Crystal record: Ni3AuIn5Sn3 (Cm)

This crystal was modelled from Au4In5Sn3 (I-42m; itself made from AuIn2 by substitution) by replacing 75% of the Au by Cu in an ordered pattern, then replacing Cu by Ni.

Structure relaxed by r2SCAN in a DFT program. Relaxed separately: the hybrid HSE06 and the machine-learned potential SevenNet-0.

Computing times, on virtual CPUs of a shared AMD EPYC server
Method | k-points | One run
r2SCAN | 7×7×7 | 4.1 min on 2 CPUs
r2SCAN (second run) | 7×7×7 | 3.5 min on 2 CPUs
HSE03 | 7×7×7 | 2.7 min on 16 CPUs
HSE06 | 7×7×7 | 2.2 min on 16 CPUs
SevenNet-0 | n/a | under 1 s on 1 CPU
One run is the wall time to compute the 12-atom cell from scratch, at fixed geometry with those k-points, plus any analysis of its bands, orbitals and charges, which differs between methods.

The properties listed below are for a state with no moment on Ni. HSE06 tends to make a metal's bands too wide and its moments too large, so a GGA is often nearer to measurement. The density of states is a broadened average over interpolated bands, and can be 20% or more from the value at the Fermi level itself.

The crystal is monoclinic (Cm). Its primitive cell in POSCAR format:
Ni3AuIn5Sn3
1.0
-3.1532 3.1532 6.2623
3.1327 -3.1327 6.2418
3.1583 3.1377 -6.2521
In Sn Ni Au
5 3 3 1
Direct
0.0032 0.5064 0.5172
0.4861 0.9893 0.4828
0.7506 0.7648 0
0.0056 0.9865 0
0.2582 0.2428 0
0.746 0.2447 0.4804
0.2656 0.7643 0.5196
0.4844 0.5046 0
0.6193 0.6202 0.4923
0.127 0.1279 0.5077
0.3812 0.8721 0
0.8727 0.3765 0

Property | Method and value
Formation energy (eV/atom) | r2SCAN gives −0.196, HSE06 gives −0.216, SevenNet-0 gives −0.200
Volume per atom (Å³) | r2SCAN gives 20.62, HSE06 gives 20.57, SevenNet-0 gives 21.36
Bulk modulus (GPa) | SevenNet-0 gives 75
Density of states within 0.4 eV of E_F (states/eV per atom) | r2SCAN gives 0.36, HSE06 gives 0.30

It has no band gap in r2SCAN, and the states at the Fermi level are mainly In p, Ni d and Sn p. It has none in HSE03 or HSE06 either.

At 0 K, SevenNet-0 finds no imaginary vibration at the zone centre.